Relaxed structures: CoNi

One point defect at a time was put into CoNi: Co vacancy (next to 4 Co and 8 Ni); Co vacancy (next to 5 Co and 7 Ni). The perfect cell has 24 atoms. Its lattice was held, and the atoms relaxed.

CoNi (Pmmn), spin-polarized, relaxed in r2SCAN (VASP):
{"group": "Pmmn", "origin": 2, "cell": {"a": 4.01, "b": 7.487, "c": 4.233}, "sites": [["Co", "2a", 0.25, 0.25, 0.0757], ["Co", "4e", 0.25, 0.081, 0.5754], ["Ni", "2b", 0.25, 0.75, 0.5789], ["Ni", "4e", 0.25, 0.583, 0.0755]]}

CoNi (Pmmn), spin-polarized, relaxed in PBEsol (VASP):
{"group": "Pmmn", "origin": 2, "cell": {"a": 3.977, "b": 7.406, "c": 4.224}, "sites": [["Co", "2a", 0.25, 0.25, 0.079], ["Co", "4e", 0.25, 0.0828, 0.5782], ["Ni", "2b", 0.25, 0.75, 0.5826], ["Ni", "4e", 0.25, 0.5824, 0.0799]]}

A neutral Co vacancy (next to 4 Co and 8 Ni) in CoNi (Pmmn), 24-atom cell, spin-polarized, relaxed in r2SCAN (VASP):
{"group": "Amm2", "cell": {"a": 7.487, "b": 8.02, "c": 8.465}, "sites": [["Co", "2b", 0.5, 0, 0.7103], ["Co", "4c", 0.3337, 0, 0.9628], ["Co", "4c", 0.3353, 0, 0.458], ["Co", "4d", 0, 0.249, 0.2888], ["Co", "8f", 0.1703, 0.2499, 0.0396], ["Ni", "2a", 0, 0, 0.4605], ["Ni", "2a", 0, 0, 0.9599], ["Ni", "4c", 0.1689, 0, 0.2115], ["Ni", "4c", 0.1691, 0, 0.7118], ["Ni", "4e", 0.5, 0.2475, 0.0402], ["Ni", "8f", 0.3352, 0.2487, 0.2885]]}

A neutral Co vacancy (next to 4 Co and 8 Ni) in CoNi (Pmmn), 24-atom cell, spin-polarized, relaxed in PBEsol (VASP):
{"group": "Amm2", "cell": {"a": 7.406, "b": 7.954, "c": 8.448}, "sites": [["Co", "2b", 0.5, 0, 0.7099], ["Co", "4c", 0.3344, 0, 0.9612], ["Co", "4c", 0.3361, 0, 0.4588], ["Co", "4d", 0, 0.2491, 0.2897], ["Co", "8f", 0.1687, 0.2493, 0.04], ["Ni", "2a", 0, 0, 0.4585], ["Ni", "2a", 0, 0, 0.9577], ["Ni", "4c", 0.1694, 0, 0.2096], ["Ni", "4c", 0.1698, 0, 0.7089], ["Ni", "4e", 0.5, 0.2477, 0.0425], ["Ni", "8f", 0.3346, 0.2481, 0.2906]]}

A neutral Co vacancy (next to 5 Co and 7 Ni) in CoNi (Pmmn), 24-atom cell, spin-polarized, relaxed in r2SCAN (VASP):
23
Lattice="-4.0099 0 -4.2325 4.0099 0 -4.2325 0 -7.4872 0" pbc="T T T"
Co 0.015 -6.209 -6.672
Ni 0.025 -3.766 -6.686
Co -0.006 -1.263 -6.667
Ni -2.005 -7.477 -6.014
Ni 2.005 -7.469 -6.016
Co -2.005 -5 -6.023
Co -2.005 -2.515 -6.032
Co 2.005 -2.496 -6.04
Co 0.009 -7.476 -4.551
Ni -0.001 -4.992 -4.565
Ni -0.003 -2.501 -4.554
Ni -2.005 -6.22 -3.882
Ni 2.005 -6.22 -3.926
Co -2.005 -3.762 -3.885
Co 2.005 -3.763 -3.922
Ni -2.005 -1.238 -3.915
Ni 2.005 -1.249 -3.916
Ni -0.025 -3.766 -2.453
Co -0.015 -6.209 -2.439
Co 0.006 -1.263 -2.435
Co -0.009 -7.476 -0.318
Ni 0.001 -4.992 -0.332
Ni 0.003 -2.501 -0.321

A neutral Co vacancy (next to 5 Co and 7 Ni) in CoNi (Pmmn), 24-atom cell, spin-polarized, relaxed in PBEsol (VASP):
23
Lattice="-3.9771 0 -4.2242 3.9771 0 -4.2242 0 -7.4063 0" pbc="T T T"
Co 0.001 -6.16 -6.668
Ni 0.023 -3.729 -6.683
Co 0 -1.241 -6.668
Ni -1.989 -7.403 -5.988
Ni 1.989 -7.388 -5.985
Co -1.989 -4.948 -6
Co -1.989 -2.497 -6.003
Co 1.989 -2.464 -6.005
Co 0.003 -7.392 -4.561
Ni 0.004 -4.941 -4.57
Ni 0.001 -2.467 -4.563
Ni -1.989 -6.146 -3.857
Ni 1.989 -6.15 -3.9
Co -1.989 -3.716 -3.871
Co 1.989 -3.712 -3.906
Ni -1.989 -1.231 -3.891
Ni 1.989 -1.234 -3.885
Ni -0.023 -3.729 -2.458
Co -0.001 -6.16 -2.444
Co 0 -1.241 -2.444
Co -0.003 -7.392 -0.337
Ni -0.004 -4.941 -0.346
Ni -0.001 -2.467 -0.339
